Relaxed structures: Ba2TiRuO6

In Ba2TiRuO6, every Ti atom was replaced by Nb or Sn. Each began in the structure of Ba2TiRuO6, and the atoms and the lattice relaxed within its symmetry.

Ba2TiRuO6 (Fm-3m), spin-polarized, relaxed in r2SCAN (VASP):
{"group": "Fm-3m", "cell": {"a": 8.002}, "sites": [["Ba", "8c", 0.25, 0.25, 0.25], ["O", "24e", 0, 0, 0.2486], ["Ru", "4b", 0, 0, 0.5], ["Ti", "4a", 0, 0, 0]]}

Ba2NbRuO6 (Fm-3m), spin-polarized, relaxed in r2SCAN (VASP):
{"group": "Fm-3m", "cell": {"a": 8.135}, "sites": [["Ba", "8c", 0.25, 0.25, 0.25], ["Nb", "4a", 0, 0, 0], ["O", "24e", 0, 0, 0.2482], ["Ru", "4b", 0, 0, 0.5]]}

Ba2SnRuO6 (Fm-3m), spin-polarized, relaxed in PBE (VASP):
{"group": "Fm-3m", "cell": {"a": 8.236}, "sites": [["Ba", "8c", 0.25, 0.25, 0.25], ["O", "24e", 0, 0, 0.2536], ["Ru", "4b", 0, 0, 0.5], ["Sn", "4a", 0, 0, 0]]}

Ba2SnRuO6 (Fm-3m), spin-polarized, relaxed in r2SCAN (VASP):
{"group": "Fm-3m", "cell": {"a": 8.162}, "sites": [["Ba", "8c", 0.25, 0.25, 0.25], ["O", "24e", 0, 0, 0.2526], ["Ru", "4b", 0, 0, 0.5], ["Sn", "4a", 0, 0, 0]]}
